Computed properties of Li2SrTa2S7 (I4/mmm)

The starting structure is that of Li2SrNb2O7 (I4/mmm), with Nb replaced by Ta and O replaced by S.

Method
Structure relaxed by PBE in a DFT program. Relaxed separately: the machine-learned potential PET-OMAD-S.

Computing times, on virtual CPUs of a shared Intel Xeon (Granite Rapids) server
Method | k-points | One run
PBE | 6×6×6 | 16 s on 1 CPU
r2SCAN+SOC | 6×6×6 | 4.9 min on 2 CPUs
PET-OMAD-S | n/a | under 1 s on 1 CPU
One run is the wall time to compute the 12-atom cell from scratch, at fixed geometry with those k-points, plus any analysis of its bands, orbitals and charges, which differs between methods.

A machine-learned potential finds that this structure, once disturbed, distorts and gains at least 53 meV per atom. The density of states is a broadened average over interpolated bands, and can be 20% or more from the value at the Fermi level itself. The formation energy's elemental references include the S8 molecule. A review of the runs doubts the density of states, as the average over energy may be far from the value at the Fermi level itself, and can even change the other way.

Structure
data_Li2SrTa2S7
_symmetry_space_group_name_H-M 'I4/mmm'
_symmetry_Int_Tables_number 139
_cell_length_a 4.879
_cell_length_b 4.879
_cell_length_c 21.041
_cell_angle_alpha 90
_cell_angle_beta 90
_cell_angle_gamma 90
loop_
_atom_site_label
_atom_site_fract_x
_atom_site_fract_y
_atom_site_fract_z
Li1 0 0.5 0.25
S1 0 0.5 0.1096
S2 0 0 0.2703
S3 0 0 0.5
Sr1 0 0 0
Ta1 0 0 0.3811

Properties
Property | Method and value
Formation energy (eV/atom) | PBE gives −1.139, PET-OMAD-S gives −1.183
Volume per atom (Å³) | PBE gives 20.87, PET-OMAD-S gives 19.73
Density of states within 0.4 eV of E_F (states/eV per atom) | PBE gives 0.15
Highest phonon at Γ (cm⁻¹) | PBE gives 388, PET-OMAD-S gives 411

It has no band gap in PBE, and the states at the Fermi level are mainly S p.

Stability
At 0 K, PBE finds it unstable, with imaginary vibration at the zone centre (down to 117i cm⁻¹).